Relaxed structures: Cd2Be4Se3Te3

In Cd2Be4Se3Te3, every Cd atom was replaced by Mg or Hg. Each began in the structure of Cd2Be4Se3Te3, and the atoms and the lattice relaxed within its symmetry.

Cd2Be4Se3Te3 (P3m1), relaxed in SG4 (VASP):
{"group": "P3m1", "cell": {"a": 3.979, "c": 20.042}, "sites": [["Be", "1b", "1/3", "2/3", 0.4298], ["Be", "1b", "1/3", "2/3", 0.9187], ["Be", "1c", "2/3", "1/3", 0.0602], ["Be", "1c", "2/3", "1/3", 0.5904], ["Cd", "1a", 0, 0, 0.2379], ["Cd", "1a", 0, 0, 0.7512], ["Se", "1a", 0, 0, 0.6209], ["Se", "1b", "1/3", "2/3", 0.8096], ["Se", "1c", "2/3", "1/3", 0.9501], ["Te", "1a", 0, 0, 0.1009], ["Te", "1b", "1/3", "2/3", 0.3106], ["Te", "1c", "2/3", "1/3", 0.4697]]}

Mg2Be4Se3Te3 (P3m1), relaxed in PBEsol (VASP):
{"group": "P3m1", "cell": {"a": 3.964, "c": 19.931}, "sites": [["Be", "1b", "1/3", "2/3", 0.43], ["Be", "1b", "1/3", "2/3", 0.9157], ["Be", "1c", "2/3", "1/3", 0.0592], ["Be", "1c", "2/3", "1/3", 0.5921], ["Mg", "1a", 0, 0, 0.2409], ["Mg", "1a", 0, 0, 0.7534], ["Se", "1a", 0, 0, 0.6243], ["Se", "1b", "1/3", "2/3", 0.8049], ["Se", "1c", "2/3", "1/3", 0.9482], ["Te", "1a", 0, 0, 0.1015], ["Te", "1b", "1/3", "2/3", 0.3093], ["Te", "1c", "2/3", "1/3", 0.4705]]}

Mg2Be4Se3Te3 (P3m1), relaxed in r2SCAN (VASP):
{"group": "P3m1", "cell": {"a": 3.997, "c": 19.98}, "sites": [["Be", "1b", "1/3", "2/3", 0.4296], ["Be", "1b", "1/3", "2/3", 0.9147], ["Be", "1c", "2/3", "1/3", 0.0594], ["Be", "1c", "2/3", "1/3", 0.5924], ["Mg", "1a", 0, 0, 0.2415], ["Mg", "1a", 0, 0, 0.7541], ["Se", "1a", 0, 0, 0.6255], ["Se", "1b", "1/3", "2/3", 0.8038], ["Se", "1c", "2/3", "1/3", 0.9481], ["Te", "1a", 0, 0, 0.1023], ["Te", "1b", "1/3", "2/3", 0.308], ["Te", "1c", "2/3", "1/3", 0.4705]]}

Mg2Be4Se3Te3 (P3m1), relaxed in SG4 (VASP):
{"group": "P3m1", "cell": {"a": 3.948, "c": 19.907}, "sites": [["Be", "1b", "1/3", "2/3", 0.4302], ["Be", "1b", "1/3", "2/3", 0.9159], ["Be", "1c", "2/3", "1/3", 0.059], ["Be", "1c", "2/3", "1/3", 0.5922], ["Mg", "1a", 0, 0, 0.2406], ["Mg", "1a", 0, 0, 0.7531], ["Se", "1a", 0, 0, 0.624], ["Se", "1b", "1/3", "2/3", 0.8052], ["Se", "1c", "2/3", "1/3", 0.9481], ["Te", "1a", 0, 0, 0.1013], ["Te", "1b", "1/3", "2/3", 0.3097], ["Te", "1c", "2/3", "1/3", 0.4706]]}

Hg2Be4Se3Te3 (P3m1), relaxed in PBEsol (VASP):
{"group": "P3m1", "cell": {"a": 3.999, "c": 20.125}, "sites": [["Be", "1b", "1/3", "2/3", 0.4299], ["Be", "1b", "1/3", "2/3", 0.9191], ["Be", "1c", "2/3", "1/3", 0.0608], ["Be", "1c", "2/3", "1/3", 0.5908], ["Hg", "1a", 0, 0, 0.2358], ["Hg", "1a", 0, 0, 0.7501], ["Se", "1a", 0, 0, 0.6205], ["Se", "1b", "1/3", "2/3", 0.8108], ["Se", "1c", "2/3", "1/3", 0.951], ["Te", "1a", 0, 0, 0.1009], ["Te", "1b", "1/3", "2/3", 0.3104], ["Te", "1c", "2/3", "1/3", 0.4697]]}

Hg2Be4Se3Te3 (P3m1), relaxed in r2SCAN (VASP):
{"group": "P3m1", "cell": {"a": 4.034, "c": 20.25}, "sites": [["Be", "1b", "1/3", "2/3", 0.4294], ["Be", "1b", "1/3", "2/3", 0.9187], ["Be", "1c", "2/3", "1/3", 0.061], ["Be", "1c", "2/3", "1/3", 0.59], ["Hg", "1a", 0, 0, 0.2364], ["Hg", "1a", 0, 0, 0.7501], ["Se", "1a", 0, 0, 0.6209], ["Se", "1b", "1/3", "2/3", 0.8108], ["Se", "1c", "2/3", "1/3", 0.9514], ["Te", "1a", 0, 0, 0.1013], ["Te", "1b", "1/3", "2/3", 0.3103], ["Te", "1c", "2/3", "1/3", 0.4697]]}

Hg2Be4Se3Te3 (P3m1), relaxed in SG4 (VASP):
{"group": "P3m1", "cell": {"a": 3.982, "c": 20.116}, "sites": [["Be", "1b", "1/3", "2/3", 0.4301], ["Be", "1b", "1/3", "2/3", 0.9195], ["Be", "1c", "2/3", "1/3", 0.0606], ["Be", "1c", "2/3", "1/3", 0.5907], ["Hg", "1a", 0, 0, 0.2354], ["Hg", "1a", 0, 0, 0.7497], ["Se", "1a", 0, 0, 0.6203], ["Se", "1b", "1/3", "2/3", 0.8113], ["Se", "1c", "2/3", "1/3", 0.951], ["Te", "1a", 0, 0, 0.1006], ["Te", "1b", "1/3", "2/3", 0.311], ["Te", "1c", "2/3", "1/3", 0.4699]]}

Mg2Be4Se3Te3 (P3m1), held on the lattice of Cd2Be4Se3Te3, relaxed in HSE06 (VASP):
{"group": "P3m1", "cell": {"a": 4.016, "c": 20.163}, "sites": [["Be", "1b", "1/3", "2/3", 0.4295], ["Be", "1b", "1/3", "2/3", 0.9149], ["Be", "1c", "2/3", "1/3", 0.0593], ["Be", "1c", "2/3", "1/3", 0.5917], ["Mg", "1a", 0, 0, 0.2417], ["Mg", "1a", 0, 0, 0.7543], ["Se", "1a", 0, 0, 0.6251], ["Se", "1b", "1/3", "2/3", 0.8044], ["Se", "1c", "2/3", "1/3", 0.9486], ["Te", "1a", 0, 0, 0.1019], ["Te", "1b", "1/3", "2/3", 0.3084], ["Te", "1c", "2/3", "1/3", 0.4702]]}

Mg2Be4Se3Te3 (P3m1), held on the lattice of Cd2Be4Se3Te3, relaxed in PBEsol (VASP):
{"group": "P3m1", "cell": {"a": 3.995, "c": 20.045}, "sites": [["Be", "1b", "1/3", "2/3", 0.4299], ["Be", "1b", "1/3", "2/3", 0.9155], ["Be", "1c", "2/3", "1/3", 0.0592], ["Be", "1c", "2/3", "1/3", 0.592], ["Mg", "1a", 0, 0, 0.2413], ["Mg", "1a", 0, 0, 0.7538], ["Se", "1a", 0, 0, 0.6244], ["Se", "1b", "1/3", "2/3", 0.8048], ["Se", "1c", "2/3", "1/3", 0.9483], ["Te", "1a", 0, 0, 0.1015], ["Te", "1b", "1/3", "2/3", 0.309], ["Te", "1c", "2/3", "1/3", 0.4704]]}

Mg2Be4Se3Te3 (P3m1), held on the lattice of Cd2Be4Se3Te3, relaxed in r2SCAN (VASP):
{"group": "P3m1", "cell": {"a": 4.029, "c": 20.21}, "sites": [["Be", "1b", "1/3", "2/3", 0.4294], ["Be", "1b", "1/3", "2/3", 0.9145], ["Be", "1c", "2/3", "1/3", 0.0593], ["Be", "1c", "2/3", "1/3", 0.5921], ["Mg", "1a", 0, 0, 0.2418], ["Mg", "1a", 0, 0, 0.7544], ["Se", "1a", 0, 0, 0.6258], ["Se", "1b", "1/3", "2/3", 0.8039], ["Se", "1c", "2/3", "1/3", 0.9484], ["Te", "1a", 0, 0, 0.1023], ["Te", "1b", "1/3", "2/3", 0.3079], ["Te", "1c", "2/3", "1/3", 0.4704]]}

Mg2Be4Se3Te3 (P3m1), held on the lattice of Cd2Be4Se3Te3, relaxed in SG4 (VASP):
{"group": "P3m1", "cell": {"a": 3.979, "c": 20.039}, "sites": [["Be", "1b", "1/3", "2/3", 0.4301], ["Be", "1b", "1/3", "2/3", 0.9157], ["Be", "1c", "2/3", "1/3", 0.059], ["Be", "1c", "2/3", "1/3", 0.592], ["Mg", "1a", 0, 0, 0.241], ["Mg", "1a", 0, 0, 0.7535], ["Se", "1a", 0, 0, 0.6242], ["Se", "1b", "1/3", "2/3", 0.8051], ["Se", "1c", "2/3", "1/3", 0.9482], ["Te", "1a", 0, 0, 0.1012], ["Te", "1b", "1/3", "2/3", 0.3095], ["Te", "1c", "2/3", "1/3", 0.4705]]}
